Relaxed structures: ZrMoN2

In ZrMoN2, every Zr atom was replaced by Ti or Hf. Each began in the structure of ZrMoN2, and the atoms and the lattice relaxed within its symmetry.

ZrMoN2 (P-6m2), relaxed in PBEsol (GPAW):
{"group": "P-6m2", "cell": {"a": 2.979, "c": 5.545}, "sites": [["Mo", "1d", "1/3", "2/3", 0.5], ["N", "2g", 0, 0, 0.2694], ["Zr", "1e", "2/3", "1/3", 0]]}

ZrMoN2 (P-6m2), relaxed in RPBE (our DFT code):
{"group": "P-6m2", "cell": {"a": 3.017, "c": 5.683}, "sites": [["Mo", "1d", "1/3", "2/3", 0.5], ["N", "2g", 0, 0, 0.2729], ["Zr", "1e", "2/3", "1/3", 0]]}

ZrMoN2 (P-6m2), relaxed in r2SCAN+D3(BJ)+SOC (our DFT code):
{"group": "P-6m2", "cell": {"a": 2.969, "c": 5.675}, "sites": [["Mo", "1d", "1/3", "2/3", 0.5], ["N", "2g", 0, 0, 0.2754], ["Zr", "1e", "2/3", "1/3", 0]]}

TiMoN2 (P-6m2), relaxed in RPBE (our DFT code):
{"group": "P-6m2", "cell": {"a": 2.909, "c": 5.442}, "sites": [["Mo", "1d", "1/3", "2/3", 0.5], ["N", "2g", 0, 0, 0.2524], ["Ti", "1e", "2/3", "1/3", 0]]}

TiMoN2 (P-6m2), relaxed in r2SCAN+D3(BJ)+SOC (our DFT code):
{"group": "P-6m2", "cell": {"a": 2.866, "c": 5.395}, "sites": [["Mo", "1d", "1/3", "2/3", 0.5], ["N", "2g", 0, 0, 0.2524], ["Ti", "1e", "2/3", "1/3", 0]]}

HfMoN2 (P-6m2), relaxed in RPBE (our DFT code):
{"group": "P-6m2", "cell": {"a": 3.021, "c": 5.617}, "sites": [["Hf", "1e", "2/3", "1/3", 0], ["Mo", "1d", "1/3", "2/3", 0.5], ["N", "2g", 0, 0, 0.2646]]}

HfMoN2 (P-6m2), relaxed in r2SCAN+D3(BJ)+SOC (our DFT code):
{"group": "P-6m2", "cell": {"a": 2.97, "c": 5.583}, "sites": [["Hf", "1e", "2/3", "1/3", 0], ["Mo", "1d", "1/3", "2/3", 0.5], ["N", "2g", 0, 0, 0.2657]]}

TiMoN2 (P-6m2), held on the lattice of ZrMoN2, relaxed in r2SCAN (our DFT code):
{"group": "P-6m2", "cell": {"a": 2.98, "c": 5.696}, "sites": [["Mo", "1d", "1/3", "2/3", 0.5], ["N", "2g", 0, 0, 0.2624], ["Ti", "1e", "2/3", "1/3", 0]]}

TiMoN2 (P-6m2), held on the lattice of ZrMoN2, relaxed in PBEsol (GPAW):
{"group": "P-6m2", "cell": {"a": 2.979, "c": 5.546}, "sites": [["Mo", "1c", "1/3", "2/3", 0], ["N", "2g", 0, 0, 0.2439], ["Ti", "1f", "2/3", "1/3", 0.5]]}

TiMoN2 (P-6m2), held on the lattice of ZrMoN2, relaxed in RPBE (our DFT code):
{"group": "P-6m2", "cell": {"a": 3.017, "c": 5.684}, "sites": [["Mo", "1d", "1/3", "2/3", 0.5], ["N", "2g", 0, 0, 0.2597], ["Ti", "1e", "2/3", "1/3", 0]]}

TiMoN2 (P-6m2), held on the lattice of ZrMoN2, relaxed in r2SCAN+D3(BJ)+SOC (our DFT code):
{"group": "P-6m2", "cell": {"a": 2.969, "c": 5.678}, "sites": [["Mo", "1d", "1/3", "2/3", 0.5], ["N", "2g", 0, 0, 0.2615], ["Ti", "1e", "2/3", "1/3", 0]]}
